Relaxed structures: Cd3Se2Te

In Cd3Se2Te, one Se atom in 12 was replaced by Cl or Sb. All runs used one cell of 36 atoms, in which the atoms and the lattice relaxed.

Cd3Se2Te (Cmc21), relaxed in r2SCAN:
{"group": "Cmc2_1", "cell": {"a": 13.315, "b": 7.675, "c": 7.249}, "sites": [["Cd", "4a", 0, 0.1826, 0.9843], ["Cd", "8b", 0.1742, 0.3407, 0.5082], ["Se", "8b", 0.1694, 0.3358, 0.8761], ["Te", "4a", 0, 0.1716, 0.3748]]}

Cl substituting for Se in Cd3Se2Te (Cmc21), 1 in 12, relaxed in r2SCAN:
36
Lattice="-0.004 -7.2448 7.7228 -6.7009 -7.2443 -3.8575 6.7047 -7.2442 -3.8644" pbc="T T T"
Te 0.025 -15.408 -5.21
Cd -0.017 -10.995 -5.239
Se -4.419 -11.775 -2.576
Se 4.427 -11.719 -2.569
Cd -4.354 -7.154 -2.626
Te -0.024 -19.009 -2.52
Cd 0.001 -14.631 -2.462
Te -0.016 -11.789 -2.526
Cd 4.371 -7.155 -2.494
Cd -0.016 -7.308 -2.433
Se -2.266 -15.38 -1.269
Se 2.287 -15.397 -1.283
Se -2.272 -8.113 -1.265
Se 2.247 -8.14 -1.28
Cd -2.335 -10.797 -1.228
Cd 2.295 -10.815 -1.228
Cd -2.33 -3.758 -1.231
Cd 2.367 -3.573 -1.193
Cd -2.319 -14.45 1.228
Cd 2.211 -14.399 1.157
Cd -2.349 -7.154 1.221
Cd 2.341 -7.204 1.229
Se -2.273 -19.001 1.261
Se 2.246 -18.963 1.259
Se -2.274 -11.775 1.253
Se 2.277 -11.756 1.273
Cd -0.017 -10.996 2.415
Te -0.023 -8.153 2.511
Cd 0.025 -3.766 2.458
Se -4.413 -15.387 2.617
Te 0.007 -15.397 2.572
Cl 4.435 -15.417 2.588
Cd -4.357 -10.831 2.603
Cd 4.35 -10.79 2.638
Te 0.025 -11.707 5.174
Cd 0.131 -7.329 5.189

Cl substituting for Se in Cd3Se2Te (Cmc21), 1 in 12, relaxed in PBEsol:
36
Lattice="-0.0034 -7.1745 7.6522 -6.6348 -7.1744 -3.8231 6.6388 -7.1748 -3.8293" pbc="T T T"
Te 0.032 -15.26 -5.155
Cd -0.017 -10.889 -5.191
Se -4.373 -11.664 -2.556
Cd -4.309 -7.079 -2.599
Te -0.02 -18.823 -2.504
Te -0.017 -11.678 -2.507
Se 4.387 -11.599 -2.547
Cd 4.333 -7.093 -2.465
Cd 0.002 -14.49 -2.437
Cd -0.019 -7.232 -2.409
Se -2.242 -15.235 -1.255
Se 2.268 -15.248 -1.273
Se 2.22 -8.064 -1.266
Se -2.249 -8.036 -1.252
Cd -2.31 -10.694 -1.221
Cd 2.27 -10.714 -1.221
Cd -2.304 -3.707 -1.224
Cd 2.341 -3.542 -1.186
Se -2.248 -18.82 1.246
Se 2.223 -18.774 1.244
Cd -2.299 -14.314 1.22
Cd 2.185 -14.267 1.151
Se -2.25 -11.664 1.237
Cd -2.323 -7.079 1.208
Cd 2.316 -7.139 1.221
Se 2.254 -11.644 1.258
Cd -0.016 -10.889 2.391
Cd 0.029 -3.727 2.433
Te -0.024 -8.076 2.487
Te 0.001 -15.251 2.556
Cl 4.39 -15.258 2.568
Se -4.372 -15.24 2.598
Cd -4.312 -10.726 2.575
Cd 4.312 -10.691 2.609
Te 0.026 -11.592 5.119
Cd 0.125 -7.259 5.143

Sb substituting for Se in Cd3Se2Te (Cmc21), 1 in 12, spin-polarized, relaxed in r2SCAN:
36
Lattice="-0.0081 -7.3204 7.6696 -6.6526 -7.3183 -3.8258 6.6736 -7.3262 -3.8473" pbc="T T T"
Te -0.024 -15.575 -5.176
Cd 0.056 -11.09 -5.244
Se 4.412 -11.987 -2.556
Se -4.405 -11.886 -2.57
Cd -4.352 -7.318 -2.611
Cd 4.29 -7.138 -2.572
Te 0.031 -19.164 -2.531
Cd 0.015 -14.752 -2.459
Te 0.014 -11.909 -2.527
Cd 0.012 -7.482 -2.447
Se 2.25 -15.566 -1.263
Se -2.235 -15.537 -1.264
Cd 2.35 -10.912 -1.263
Se -2.251 -8.26 -1.258
Cd -2.309 -10.93 -1.221
Se 2.259 -8.24 -1.238
Cd -2.328 -3.706 -1.206
Cd 2.287 -3.582 -1.228
Se 2.249 -19.304 1.239
Cd -2.286 -14.563 1.219
Cd 2.297 -14.459 1.179
Se 2.237 -11.81 1.242
Cd -2.318 -7.321 1.241
Cd 2.327 -7.242 1.226
Se -2.25 -19.128 1.287
Se -2.251 -11.888 1.27
Cd -0.024 -3.774 2.412
Te 0.027 -15.572 2.497
Cd -0.01 -11.079 2.472
Te 0.024 -8.245 2.524
Se -4.36 -15.551 2.561
Sb 4.414 -15.609 2.573
Cd -4.325 -10.917 2.649
Cd 4.347 -10.905 2.603
Te 0.009 -11.979 5.15
Cd 0.063 -7.351 5.224

Sb substituting for Se in Cd3Se2Te (Cmc21), 1 in 12, spin-polarized, relaxed in PBEsol:
36
Lattice="-0.0004 -7.2533 7.6089 -6.5836 -7.2514 -3.8023 6.5901 -7.2552 -3.8065" pbc="T T T"
Cd 0.044 -10.976 -5.199
Te -0.034 -15.429 -5.115
Se -4.36 -11.777 -2.555
Cd -4.311 -7.254 -2.587
Cd 4.255 -7.077 -2.553
Te 0.023 -18.99 -2.514
Se 4.356 -11.872 -2.536
Te 0.01 -11.795 -2.511
Cd 0.001 -14.609 -2.436
Cd 0.014 -7.409 -2.428
Se 2.211 -15.423 -1.254
Se -2.222 -15.395 -1.245
Cd -2.286 -10.829 -1.214
Cd 2.317 -10.802 -1.25
Se -2.226 -8.182 -1.247
Se 2.235 -8.157 -1.221
Cd -2.31 -3.668 -1.203
Cd 2.257 -3.552 -1.216
Se 2.22 -19.124 1.23
Cd -2.26 -14.43 1.216
Cd 2.284 -14.328 1.16
Se 2.211 -11.701 1.229
Cd -2.29 -7.254 1.231
Cd 2.293 -7.175 1.225
Se -2.224 -18.954 1.274
Se -2.225 -11.78 1.254
Cd -0.024 -3.732 2.394
Se -4.317 -15.411 2.545
Te 0.033 -15.421 2.481
Cd -0.01 -10.974 2.454
Te 0.019 -8.169 2.518
Sb 4.349 -15.461 2.564
Cd -4.281 -10.817 2.621
Cd 4.298 -10.806 2.588
Te 0.01 -11.865 5.106
Cd 0.058 -7.284 5.192
